Relaxed structures: InAl3B2P6

In InAl3B2P6, one In atom in 4 was replaced by Ge or Sn. All runs used one cell of 48 atoms, in which the atoms and the lattice relaxed.

InAl3B2P6 (P1), relaxed in r2SCAN+D3(BJ):
48
Lattice="-0.0017 -7.2736 6.1616 0.0015 -7.2733 -6.1613 9.5677 1.8185 -0.0027" pbc="T T T"
P 2.159 -7.274 -5.658
In 2.148 -7.274 -3.164
In 2.148 -3.638 -3.164
Al 5.226 -9.092 -3.068
Al 8.552 -7.272 -3.108
Al 5.226 -5.455 -3.068
Al 8.552 -3.635 -3.108
P 7.396 -9.09 -2.36
P 7.396 -5.453 -2.36
P 7.396 -1.816 -2.36
P 4.322 -10.91 -1.998
P 0.976 -9.093 -2.012
P 4.322 -7.274 -1.998
P 0.976 -5.456 -2.012
P 4.322 -3.637 -1.998
B 1.16 -12.728 -0.056
B 1.16 -9.092 -0.056
B 1.16 -5.455 -0.057
B 1.16 -1.818 -0.057
Al 7.468 -12.728 -0.011
B 4.125 -10.911 -0.011
Al 7.468 -9.091 -0.011
B 4.125 -7.274 -0.011
Al 7.469 -5.454 -0.011
B 4.125 -3.637 -0.011
Al 7.469 -1.818 -0.011
B 4.125 -0.001 -0.011
P 2.158 -10.911 0.504
P 2.158 -7.274 0.504
P 2.158 -3.637 0.504
P 5.051 -12.729 0.697
P 8.826 -10.909 0.711
P 5.051 -9.093 0.697
P 8.826 -7.273 0.711
P 5.051 -5.456 0.697
P 8.826 -3.636 0.711
P 5.051 -1.819 0.697
P 8.826 0.001 0.711
In 2.146 -7.274 2.998
In 2.146 -3.638 2.998
Al 5.224 -9.092 3.093
Al 8.551 -7.272 3.053
Al 5.224 -5.455 3.093
Al 8.551 -3.635 3.053
P 7.394 -5.453 3.801
P 0.974 -9.093 4.149
P 0.974 -5.456 4.149
P 4.321 -7.274 4.164

InAl3B2P6 (started in P1), relaxed in HSE06:
{"group": "Cm", "cell": {"a": 19.195, "b": 3.643, "c": 6.171, "beta": 90.05}, "sites": [["Al", "2a", 0.0529, 0.5, 0.504], ["Al", "2a", 0.1095, 0, 0.002], ["Al", "2a", 0.2271, 0, 0.4975], ["B", "2a", 0.2845, 0.5, 0.0012], ["B", "2a", 0.4391, 0, 0.0086], ["In", "2a", 0.3878, 0.5, 0.5125], ["P", "2a", 0.0383, 0.5, 0.8849], ["P", "2a", 0.1136, 0, 0.3837], ["P", "2a", 0.2364, 0, 0.8876], ["P", "2a", 0.2743, 0.5, 0.3235], ["P", "2a", 0.3873, 0.5, 0.9182], ["P", "2a", 0.4489, 0, 0.3261]]}

Ge substituting for In in InAl3B2P6 (P1), 1 in 4, relaxed in r2SCAN:
48
Lattice="0.0012 -7.3527 6.1374 -0.0013 -7.3522 -6.1368 9.5268 1.8383 0.0018" pbc="T T T"
P 2.132 -7.352 -5.525
In 2.146 -3.653 -3.164
Al 5.205 -9.195 -3.068
Ge 2.121 -7.352 -3.06
Al 8.52 -7.329 -3.109
Al 5.181 -5.501 -3.073
Al 8.494 -3.713 -3.102
P 7.402 -1.843 -2.36
P 7.385 -9.161 -2.342
P 7.346 -5.537 -2.324
P 1.052 -9.125 -2.077
P 4.203 -7.352 -2.052
P 1.035 -5.587 -2.078
P 4.334 -11.027 -1.99
P 4.32 -3.671 -1.992
B 1.184 -9.157 -0.085
B 1.178 -5.549 -0.085
Al 7.432 -12.868 -0.023
B 1.157 -12.831 0.002
B 4.106 -11.023 -0.005
Al 7.429 -9.177 0.011
B 4.084 -7.348 -0.037
Al 7.424 -5.519 0.027
B 4.101 -3.687 -0.006
B 1.162 -1.872 0.003
Al 7.431 -1.845 -0.006
B 4.109 0 0.054
P 2.133 -11 0.481
P 2.13 -7.351 0.487
P 2.131 -3.708 0.481
P 5.017 -12.857 0.69
P 8.764 -11.026 0.707
P 5.005 -9.178 0.681
P 8.804 -7.347 0.691
P 4.996 -5.524 0.68
P 8.793 -3.679 0.691
P 5.016 -1.852 0.694
P 8.769 -0.004 0.702
Al 8.545 -7.35 3.044
In 2.13 -7.349 3
In 2.161 -3.704 2.973
Al 8.52 -3.666 3.046
Al 5.208 -9.177 3.09
Al 5.189 -5.534 3.086
P 7.377 -5.517 3.76
P 0.997 -9.196 4.174
P 4.302 -7.357 4.193
P 0.983 -5.502 4.17

Ge substituting for In in InAl3B2P6 (P1), 1 in 4, relaxed in PBEsol:
48
Lattice="-0.0036 -7.2921 6.1222 0.0033 -7.2929 -6.1232 9.4923 1.8234 -0.0054" pbc="T T T"
P 2.131 -7.292 -5.519
In 2.145 -3.619 -3.163
Al 5.176 -9.12 -3.077
Ge 2.112 -7.291 -3.056
Al 8.496 -7.269 -3.115
Al 5.154 -5.457 -3.082
Al 8.463 -3.687 -3.106
P 7.364 -1.825 -2.367
P 7.349 -9.085 -2.341
P 7.309 -5.496 -2.316
P 1.051 -9.063 -2.062
P 1.029 -5.53 -2.061
P 4.321 -10.939 -1.973
P 4.187 -7.292 -2.038
P 4.305 -3.641 -1.975
B 1.193 -9.091 -0.083
B 1.185 -5.494 -0.082
Al 7.4 -12.764 -0.035
B 1.171 -12.739 0.01
B 4.088 -10.935 -0.001
Al 7.399 -9.101 0.012
B 4.071 -7.288 -0.039
Al 7.395 -5.474 0.036
B 4.084 -3.655 -0.002
B 1.176 -1.846 0.013
Al 7.4 -1.828 -0.012
B 4.089 0 0.058
P 2.129 -10.914 0.474
P 2.126 -7.291 0.475
P 2.127 -3.675 0.475
P 4.982 -12.752 0.671
P 8.754 -10.94 0.692
P 4.969 -9.102 0.662
P 8.798 -7.289 0.678
P 4.96 -5.479 0.663
P 8.785 -3.644 0.678
P 4.981 -1.836 0.677
P 8.76 -0.001 0.686
In 2.12 -7.287 2.98
Al 8.522 -7.29 3.022
In 2.158 -3.68 2.96
Al 8.491 -3.632 3.026
Al 5.17 -9.098 3.063
Al 5.15 -5.493 3.06
P 7.335 -5.472 3.733
P 0.996 -9.118 4.178
P 4.275 -7.297 4.196
P 0.978 -5.459 4.175

Ge substituting for In in InAl3B2P6 (P1), 1 in 4, relaxed in r2SCAN+D3(BJ):
48
Lattice="0 -7.3159 6.1136 -0.0001 -7.3156 -6.1132 9.4828 1.829 -0.0001" pbc="T T T"
P 2.122 -7.315 -5.5
In 2.136 -3.631 -3.156
Al 5.181 -9.15 -3.062
Ge 2.112 -7.316 -3.054
Al 8.479 -7.293 -3.1
Al 5.157 -5.473 -3.067
Al 8.452 -3.696 -3.093
P 7.366 -1.833 -2.351
P 7.35 -9.116 -2.331
P 7.31 -5.511 -2.311
P 1.047 -9.08 -2.072
P 1.03 -5.559 -2.072
P 4.315 -10.972 -1.982
P 4.184 -7.315 -2.047
P 4.301 -3.652 -1.984
B 1.182 -9.111 -0.086
B 1.175 -5.521 -0.086
B 1.156 -12.771 0.007
Al 7.393 -12.804 -0.024
B 4.09 -10.968 -0.004
Al 7.392 -9.131 0.014
B 4.067 -7.311 -0.039
Al 7.386 -5.491 0.032
B 4.085 -3.668 -0.005
B 1.16 -1.859 0.009
Al 7.393 -1.836 -0.005
B 4.09 -0.001 0.057
P 2.124 -10.945 0.477
P 2.121 -7.315 0.481
P 2.122 -3.689 0.477
P 4.994 -12.792 0.685
P 8.724 -10.972 0.703
P 4.981 -9.131 0.675
P 8.766 -7.311 0.687
P 4.972 -5.497 0.675
P 8.755 -3.66 0.686
P 4.992 -1.844 0.689
P 8.729 -0.003 0.697
In 2.12 -7.312 2.982
Al 8.507 -7.313 3.029
In 2.151 -3.689 2.957
Al 8.481 -3.647 3.031
Al 5.181 -9.13 3.072
Al 5.16 -5.508 3.069
P 7.34 -5.489 3.743
P 0.993 -9.148 4.162
P 4.28 -7.321 4.179
P 0.978 -5.476 4.159

Ge substituting for In in InAl3B2P6 (P1), 1 in 4, relaxed in HSE06:
48
Lattice="0.004 -7.3272 6.1282 -0.0049 -7.3281 -6.1293 9.505 1.8325 0.0069" pbc="T T T"
P 2.12 -7.328 -5.505
In 2.14 -3.639 -3.162
Al 5.188 -9.164 -3.066
Ge 2.126 -7.326 -3.054
Al 8.502 -7.304 -3.105
Al 5.164 -5.481 -3.07
Al 8.474 -3.703 -3.097
P 7.379 -1.839 -2.357
P 7.364 -9.13 -2.337
P 7.324 -5.52 -2.319
P 1.051 -9.093 -2.074
P 1.033 -5.567 -2.073
P 4.321 -10.988 -1.979
P 4.198 -7.326 -2.035
P 4.305 -3.659 -1.98
B 1.186 -9.13 -0.087
B 1.181 -5.526 -0.086
B 1.16 -12.778 0
Al 7.412 -12.823 -0.026
B 4.097 -10.983 0.001
Al 7.408 -9.146 0.014
B 4.079 -7.324 -0.029
Al 7.404 -5.498 0.032
B 4.092 -3.674 0.001
B 1.163 -1.876 0.003
Al 7.409 -1.842 -0.005
B 4.099 -0.001 0.066
P 2.128 -10.96 0.479
P 2.128 -7.326 0.489
P 2.125 -3.697 0.48
P 4.997 -12.812 0.686
P 8.752 -10.987 0.704
P 4.983 -9.147 0.678
P 8.791 -7.323 0.689
P 4.976 -5.503 0.678
P 8.782 -3.665 0.689
P 4.994 -1.847 0.691
P 8.754 -0.007 0.699
In 2.13 -7.323 2.999
Al 8.528 -7.327 3.039
In 2.16 -3.691 2.968
Al 8.503 -3.651 3.042
Al 5.19 -9.146 3.086
Al 5.171 -5.515 3.084
P 7.358 -5.498 3.751
P 0.996 -9.166 4.17
P 4.292 -7.332 4.202
P 0.983 -5.48 4.167

Sn substituting for In in InAl3B2P6 (P1), 1 in 4, relaxed in r2SCAN:
48
Lattice="-0.0001 -7.3844 6.1606 0.0002 -7.3842 -6.1603 9.5552 1.846 -0.0004" pbc="T T T"
P 2.142 -7.385 -5.666
In 2.163 -3.661 -3.177
Al 5.228 -9.248 -3.079
Sn 2.128 -7.383 -3.126
Al 8.526 -7.381 -3.122
Al 5.227 -5.519 -3.08
Al 8.513 -3.697 -3.117
P 7.404 -1.842 -2.36
P 7.403 -9.22 -2.349
P 7.399 -5.547 -2.344
P 4.34 -11.076 -1.996
P 0.995 -9.255 -2.03
P 4.329 -7.384 -2.009
P 0.985 -5.516 -2.029
P 4.336 -3.694 -1.997
B 1.175 -9.222 -0.051
B 1.171 -5.546 -0.05
B 1.16 -12.885 -0.035
Al 7.456 -12.922 -0.014
B 4.117 -11.071 -0.005
Al 7.45 -9.223 0.011
B 4.114 -7.383 -0.003
Al 7.452 -5.539 0.018
B 4.115 -3.701 -0.006
B 1.162 -1.883 -0.036
Al 7.451 -1.851 -0.002
B 4.133 -0.001 0.015
P 2.14 -11.063 0.488
P 2.139 -7.384 0.491
P 2.138 -3.708 0.488
P 5.031 -12.919 0.69
P 8.799 -11.073 0.706
P 5.022 -9.225 0.692
P 8.813 -7.383 0.705
P 5.021 -5.543 0.692
P 8.808 -3.691 0.706
P 5.026 -1.853 0.691
P 8.8 -0.004 0.701
In 2.137 -7.383 3.005
In 2.167 -3.728 2.983
Al 5.215 -9.225 3.1
Al 8.548 -7.383 3.057
Al 5.213 -5.546 3.099
Al 8.538 -3.687 3.058
P 7.4 -5.538 3.789
P 0.991 -9.235 4.16
P 4.323 -7.386 4.178
P 0.984 -5.533 4.159

Sn substituting for In in InAl3B2P6 (P1), 1 in 4, relaxed in PBEsol:
48
Lattice="-0.0076 -7.3151 6.1456 0.004 -7.3203 -6.1518 9.52 1.8318 -0.0083" pbc="T T T"
P 2.141 -7.32 -5.671
In 2.162 -3.627 -3.181
Al 5.193 -9.163 -3.095
Sn 2.112 -7.313 -3.127
Al 8.501 -7.313 -3.135
Al 5.196 -5.472 -3.093
Al 8.484 -3.664 -3.127
P 7.361 -9.133 -2.356
P 7.364 -1.823 -2.367
P 7.362 -5.498 -2.344
P 4.321 -10.978 -1.984
P 0.99 -9.184 -2.015
P 4.307 -7.317 -1.997
P 0.977 -5.451 -2.01
P 4.318 -3.662 -1.983
B 1.172 -12.777 -0.033
Al 7.423 -12.804 -0.025
B 4.094 -10.972 -0.007
B 1.185 -9.143 -0.05
Al 7.42 -9.138 0.004
B 4.094 -7.317 -0.007
B 1.18 -5.49 -0.045
Al 7.423 -5.487 0.018
B 4.094 -3.666 -0.005
B 1.177 -1.859 -0.03
Al 7.423 -1.83 -0.008
B 4.111 0 0.014
P 2.133 -10.966 0.477
P 2.133 -7.318 0.478
P 2.133 -3.672 0.48
P 4.992 -12.803 0.668
P 8.79 -10.974 0.686
P 4.985 -9.143 0.672
P 8.805 -7.315 0.689
P 4.984 -5.492 0.673
P 8.8 -3.653 0.693
P 4.99 -1.835 0.673
P 8.794 0 0.685
In 2.12 -7.313 2.984
Al 8.519 -7.313 3.032
In 2.162 -3.694 2.968
Al 8.506 -3.647 3.038
Al 5.175 -9.138 3.072
Al 5.175 -5.496 3.072
P 7.356 -5.486 3.768
P 0.985 -9.151 4.161
P 4.291 -7.317 4.177
P 0.976 -5.478 4.163

Sn substituting for In in InAl3B2P6 (P1), 1 in 4, relaxed in r2SCAN+D3(BJ):
48
Lattice="-0.0012 -7.3457 6.1386 0.0016 -7.3456 -6.1385 9.5106 1.8362 -0.0023" pbc="T T T"
P 2.132 -7.346 -5.647
In 2.154 -3.641 -3.17
Al 5.203 -9.2 -3.073
Sn 2.118 -7.344 -3.119
Al 8.486 -7.343 -3.115
Al 5.202 -5.49 -3.074
Al 8.472 -3.678 -3.11
P 7.368 -1.832 -2.351
P 7.367 -9.172 -2.34
P 7.363 -5.518 -2.333
P 4.321 -11.018 -1.988
P 0.99 -9.208 -2.022
P 4.31 -7.345 -2.003
P 0.98 -5.486 -2.021
P 4.317 -3.675 -1.989
B 1.172 -9.173 -0.051
Al 7.418 -12.854 -0.014
B 1.159 -12.821 -0.033
B 4.101 -11.013 -0.004
Al 7.413 -9.175 0.012
B 4.097 -7.344 -0.003
B 1.169 -5.518 -0.05
Al 7.414 -5.51 0.02
B 4.099 -3.681 -0.005
B 1.16 -1.87 -0.033
Al 7.414 -1.841 -0.001
B 4.114 -0.001 0.016
P 2.131 -11.005 0.485
P 2.129 -7.345 0.487
P 2.129 -3.689 0.485
P 5.007 -12.851 0.686
P 8.76 -11.016 0.702
P 4.998 -9.177 0.687
P 8.774 -7.344 0.702
P 4.997 -5.514 0.687
P 8.77 -3.671 0.702
P 5.002 -1.844 0.687
P 8.761 -0.003 0.697
In 2.127 -7.345 2.987
Al 8.508 -7.344 3.042
In 2.157 -3.71 2.969
Al 8.498 -3.668 3.044
Al 5.189 -9.176 3.084
Al 5.186 -5.518 3.083
P 7.362 -5.509 3.775
P 0.986 -9.186 4.148
P 0.979 -5.505 4.147
P 4.301 -7.347 4.164

Sn substituting for In in InAl3B2P6 (P1), 1 in 4, relaxed in HSE06:
48
Lattice="0.0011 -7.3544 6.155 -0.0019 -7.355 -6.1557 9.5299 1.8392 0.0022" pbc="T T T"
P 2.131 -7.354 -5.655
In 2.154 -3.647 -3.177
Al 5.208 -9.211 -3.077
Sn 2.13 -7.352 -3.121
Al 8.506 -7.351 -3.122
Al 5.206 -5.496 -3.079
Al 8.492 -3.685 -3.116
P 7.38 -1.837 -2.36
P 7.379 -9.183 -2.349
P 7.374 -5.526 -2.343
P 4.323 -11.03 -1.986
P 0.993 -9.215 -2.025
P 4.32 -7.353 -1.994
P 0.983 -5.495 -2.024
P 4.319 -3.679 -1.986
B 1.178 -9.186 -0.053
B 1.175 -5.523 -0.051
Al 7.435 -12.87 -0.017
B 1.164 -12.829 -0.036
B 4.105 -11.027 0
Al 7.429 -9.186 0.01
B 4.105 -7.352 0.001
Al 7.431 -5.516 0.018
B 4.102 -3.685 0
B 1.165 -1.88 -0.036
Al 7.43 -1.844 -0.003
B 4.119 0 0.021
P 2.133 -11.018 0.487
P 2.135 -7.354 0.492
P 2.131 -3.693 0.487
P 5.007 -12.866 0.686
P 8.785 -11.028 0.702
P 5 -9.19 0.69
P 8.799 -7.353 0.702
P 4.999 -5.518 0.689
P 8.795 -3.676 0.703
P 5.003 -1.845 0.689
P 8.786 -0.005 0.698
In 2.133 -7.352 3.003
In 2.161 -3.71 2.979
Al 5.196 -9.188 3.098
Al 8.529 -7.355 3.052
Al 5.193 -5.523 3.097
Al 8.519 -3.672 3.054
P 7.377 -5.517 3.782
P 0.989 -9.199 4.16
P 4.309 -7.355 4.186
P 0.983 -5.507 4.16
